Relaxed structures: BiSbTe3

Sheets with different numbers of (100) layers were taken from layered BiSbTe3, stacked as in the bulk. Indices refer to the conventional cell of the ordered crystal (C2/m). On the hexagonal axes of the simpler crystal in which Sb and Bi aren't told apart, (100) is of the type {0001}. Each sheet stands free in vacuum, and its atoms and in-plane lattice relaxed.

BiSbTe3 (C2/m), relaxed in PBE+D3(BJ) (VASP):
{"group": "C2/m", "cell": {"a": 20.207, "b": 4.327, "c": 7.506, "beta": 97.09}, "sites": [["Bi", "4i", 0.1529, 0, 0.5499], ["Sb", "4i", 0.1484, 0.5, 0.0512], ["Te", "4i", 0.0638, 0.5, 0.3493], ["Te", "4i", 0.0653, 0, 0.8603], ["Te", "4i", 0.2488, 0, 0.2417]]}
